Relaxed structures: RuRhPt6

One point defect at a time was put into RuRhPt6: Rh vacancy; Ru-on-Rh antisite. The perfect cell has 32 atoms. Its lattice was held, and the atoms relaxed.

RuRhPt6 (P4/mmm), relaxed in r2SCAN:
{"group": "P4/mmm", "cell": {"a": 3.899, "c": 7.815}, "sites": [["Pt", "1c", 0.5, 0.5, 0], ["Pt", "1d", 0.5, 0.5, 0.5], ["Pt", "4i", 0, 0.5, 0.2473], ["Rh", "1b", 0, 0, 0.5], ["Ru", "1a", 0, 0, 0]]}

RuRhPt6 (P4/mmm), relaxed in PBEsol:
{"group": "P4/mmm", "cell": {"a": 3.879, "c": 7.771}, "sites": [["Pt", "1c", 0.5, 0.5, 0], ["Pt", "1d", 0.5, 0.5, 0.5], ["Pt", "4i", 0, 0.5, 0.2476], ["Rh", "1b", 0, 0, 0.5], ["Ru", "1a", 0, 0, 0]]}

A neutral Rh vacancy in RuRhPt6 (P4/mmm), 32-atom cell, relaxed in r2SCAN:
{"group": "I4/mmm", "cell": {"a": 7.799, "c": 15.63}, "sites": [["Pt", "8f", 0.25, 0.25, 0.25], ["Pt", "8h", 0.2497, 0.2497, 0], ["Pt", "16n", 0, 0.2453, 0.1239], ["Pt", "16n", 0, 0.2526, 0.3733], ["Rh", "2b", 0, 0, 0.5], ["Rh", "4c", 0, 0.5, 0], ["Ru", "4d", 0, 0.5, 0.25], ["Ru", "4e", 0, 0, 0.249]]}

A neutral Rh vacancy in RuRhPt6 (P4/mmm), 32-atom cell, relaxed in PBEsol:
{"group": "I4/mmm", "cell": {"a": 7.757, "c": 15.542}, "sites": [["Pt", "8f", 0.25, 0.25, 0.25], ["Pt", "8h", 0.2492, 0.2492, 0], ["Pt", "16n", 0, 0.2457, 0.124], ["Pt", "16n", 0, 0.2523, 0.3735], ["Rh", "2b", 0, 0, 0.5], ["Rh", "4c", 0, 0.5, 0], ["Ru", "4d", 0, 0.5, 0.25], ["Ru", "4e", 0, 0, 0.2491]]}

A neutral Ru-on-Rh antisite in RuRhPt6 (P4/mmm), 32-atom cell, relaxed in r2SCAN:
{"group": "I4/mmm", "cell": {"a": 7.799, "c": 15.63}, "sites": [["Pt", "8f", 0.25, 0.25, 0.25], ["Pt", "8h", 0.2482, 0.2482, 0], ["Pt", "16n", 0, 0.2491, 0.126], ["Pt", "16n", 0, 0.2498, 0.374], ["Rh", "2b", 0, 0, 0.5], ["Rh", "4c", 0, 0.5, 0], ["Ru", "2a", 0, 0, 0], ["Ru", "4d", 0, 0.5, 0.25], ["Ru", "4e", 0, 0, 0.2506]]}

A neutral Ru-on-Rh antisite in RuRhPt6 (P4/mmm), 32-atom cell, relaxed in PBEsol:
{"group": "I4/mmm", "cell": {"a": 7.757, "c": 15.542}, "sites": [["Pt", "8f", 0.25, 0.25, 0.25], ["Pt", "8h", 0.2484, 0.2484, 0], ["Pt", "16n", 0, 0.2491, 0.1259], ["Pt", "16n", 0, 0.2499, 0.3741], ["Rh", "2b", 0, 0, 0.5], ["Rh", "4c", 0, 0.5, 0], ["Ru", "2a", 0, 0, 0], ["Ru", "4d", 0, 0.5, 0.25], ["Ru", "4e", 0, 0, 0.2505]]}
